Computed properties of Re3FeB4 (Pm)

This crystal was built from Mn3FeB4 (Pm) by replacing Mn by Re.

The geometry is from r2SCAN (500 eV cutoff) under symmetry constraints. Values from the hybrid HSE06 and PBEsol follow a separate relaxation.

Computing times, on virtual CPUs of a shared AMD EPYC server
Method | k-points | One run
r2SCAN | 9×12×7 | 3.7 min on 1 CPU
PBEsol | 9×12×7 | 3.1 min on 1 CPU
r2SCAN (second run) | 9×12×7 | 2.6 min on 1 CPU
HSE06 | 7×10×6 | 1.8 min on 8 CPUs
PBEsol+DMFT (w2dynamics) | 12×8×6 | not given
One run is the wall time to compute the 8-atom cell from scratch, at fixed geometry with those k-points, plus any analysis of its bands, orbitals and charges, which differs between methods. DMFT's k-points and times are for primitive cells, which can have fewer atoms, and one run covers its bands and all the iterations of its loop.

r2SCAN tends to overstate a metal's moments. HSE06 tends to make a metal's bands too wide and its moments too large, so a GGA is often nearer to measurement. Bulk Re3FeB4 was computed with parallel spins. At its relaxed geometry under PBEsol, one antiparallel start ends within 15 meV per magnetic atom, so the true order is left open. That test may not hold for r2SCAN, which finds much larger moments.

The crystal is monoclinic (Pm). Its primitive cell in extended XYZ format, in Å:
8
Lattice="4.3556 0 0.033 0 2.9701 0 0.047 0 5.9518" pbc="T T T"
B 2.248 0 5.09
B 1.03 0 2.161
B 3.189 1.485 4.753
B 0.091 1.485 1.749
Re 0.128 0 5.914
Re 3.24 0 3.072
Re 2.234 1.485 0.884
Fe 1.041 1.485 3.808

Method | Formation energy (eV/atom) | Spin moment per atom (μB) | Volume per atom (Å³) | Bulk modulus (GPa)
r2SCAN | −0.183 | 0.36 | 9.62 | n/a
HSE06 | −0.205 | 0.42 | 9.63 | n/a
PBEsol | −0.237 | 0.15 | 9.39 | 356

It has no band gap in r2SCAN, and the states at the Fermi level are mainly Re d and Fe d. It has none in HSE06 either. Dynamical mean-field theory (PBEsol+DMFT in w2dynamics; U = 6.6 eV and J = 0.82 eV on Fe d) describes the paramagnet at 600 K. Such results depend on U and J. The paramagnet is a metal whose quasiparticles are damped, so its mass enhancement is rough. It has a mass enhancement of 2.0 and unscreened d moments of up to 1.3 μB.

At 0 K, r2SCAN finds no imaginary vibration at the zone centre, though the machine-learned potential PET-OMat-S finds it unstable, with imaginary vibration in a supercell of 32 atoms (down to 60i cm⁻¹).